Tetragonal TiNi2Pd2Cu3 from first principles

TiNi2Pd2Cu3 was modelled from MnPd4Cu3 (P4/mmm) by making a 1 + 1 superlattice of Pd and Ni (001) planes, then replacing Mn by Ti.

We optimised the atoms and lattice with plane-wave PBEsol in VASP, keeping the symmetry. For comparison we relaxed it with the machine-learned potential PET-OMat-S.

Computing times, on virtual CPUs of a shared Intel Xeon server
Method | k-points | One run
PBEsol (VASP) | 10×10×5 | not given
r2SCAN (GPAW) | 10×10×5 | 5.4 min on 8 CPUs
r2SCAN-L (VASP) | 10×10×5 | not given
PET-OMat-S | n/a | under 1 s on 1 CPU
One run is the wall time to compute the 8-atom cell from scratch, at fixed geometry with those k-points, plus any analysis of its bands, orbitals and charges, which differs between methods.

The properties listed below are for a state with no moment on Ni. The density of states is a broadened average over interpolated bands, and can be 20% or more from the value at the Fermi level itself.

data_TiNi2Pd2Cu3
_symmetry_space_group_name_H-M 'P4mm'
_symmetry_Int_Tables_number 99
_cell_length_a 3.819
_cell_length_b 3.819
_cell_length_c 6.758
_cell_angle_alpha 90
_cell_angle_beta 90
_cell_angle_gamma 90
loop_
_atom_site_label
_atom_site_fract_x
_atom_site_fract_y
_atom_site_fract_z
Ti1 0 0 0.0186
Cu1 0 0 0.4811
Cu2 0.5 0.5 0.0178
Cu3 0.5 0.5 0.4828
Ni1 0 0.5 0.2511
Pd1 0 0.5 0.7488

At 0 K, PET-OMat-S finds no imaginary vibration in a supercell of 64 atoms.

Method | Formation energy (eV/atom) | Volume per atom (Å³) | Bulk modulus (GPa) | Density of states at E_F (states/eV per atom)
PBEsol | −0.277 | 12.32 | n/a | 0.31
PET-OMat-S | −0.267 | 12.82 | 165 | n/a

It has no band gap in PBEsol.